Relaxed structures: Fe2PtPd

In Fe2PtPd, every Pd atom was replaced by Co or Ni. Each began in the structure of Fe2PtPd, and the atoms and the lattice relaxed within its symmetry.

Fe2PtPd (Pmmm), spin-polarized, relaxed in LDA (VASP):
{"group": "Pmmm", "cell": {"a": 2.646, "b": 3.688, "c": 5.292}, "sites": [["Fe", "2q", 0, 0, 0.2511], ["Pd", "1f", 0.5, 0.5, 0], ["Pt", "1h", 0.5, 0.5, 0.5]]}

Fe2PtCo (Pmmm), spin-polarized, relaxed in LDA (VASP) (doubtful):
{"group": "Pmmm", "cell": {"a": 2.583, "b": 3.454, "c": 5.141}, "sites": [["Co", "1f", 0.5, 0.5, 0], ["Fe", "2q", 0, 0, 0.2232], ["Pt", "1h", 0.5, 0.5, 0.5]]}

Fe2PtNi (Pmmm), spin-polarized, relaxed in LDA (VASP):
{"group": "Pmmm", "cell": {"a": 2.588, "b": 3.573, "c": 5.104}, "sites": [["Fe", "2q", 0, 0, 0.2314], ["Ni", "1f", 0.5, 0.5, 0], ["Pt", "1h", 0.5, 0.5, 0.5]]}

Fe2PtNi (Pmmm), held on the lattice of Fe2PtPd, spin-polarized, relaxed in PBEsol (GPAW):
{"group": "Pmmm", "cell": {"a": 2.678, "b": 3.726, "c": 5.361}, "sites": [["Fe", "2q", 0, 0, 0.2353], ["Ni", "1f", 0.5, 0.5, 0], ["Pt", "1h", 0.5, 0.5, 0.5]]}

Fe2PtNi (Pmmm), held on the lattice of Fe2PtPd, spin-polarized, relaxed in LDA (VASP):
{"group": "Pmmm", "cell": {"a": 2.646, "b": 3.688, "c": 5.292}, "sites": [["Fe", "2q", 0, 0, 0.232], ["Ni", "1f", 0.5, 0.5, 0], ["Pt", "1h", 0.5, 0.5, 0.5]]}
